Relaxed structures: Co3Cu2Al

In Co3Cu2Al, every Al atom was replaced by Ni or In. Each began in the structure of Co3Cu2Al, and the atoms and the lattice relaxed within its symmetry.

Co3Cu2Ni (C2/m), spin-polarized, relaxed in PBEsol (GPAW):
{"group": "C2/m", "cell": {"a": 8.337, "b": 2.464, "c": 6.998, "beta": 115.9}, "sites": [["Co", "2c", 0, 0, 0.5], ["Co", "4i", 0.1633, 0.5, 0.8361], ["Cu", "4i", 0.1678, 0.5, 0.3317], ["Ni", "2a", 0, 0, 0]]}

Co3Cu2Ni (C2/m), held on the lattice of Co3Cu2Al, spin-polarized, relaxed in PBEsol (GPAW):
{"group": "C2/m", "cell": {"a": 8.431, "b": 2.6, "c": 6.746, "beta": 114.16}, "sites": [["Co", "2c", 0, 0, 0.5], ["Co", "4i", 0.1633, 0.5, 0.8366], ["Cu", "4i", 0.1676, 0.5, 0.3315], ["Ni", "2a", 0, 0, 0]]}
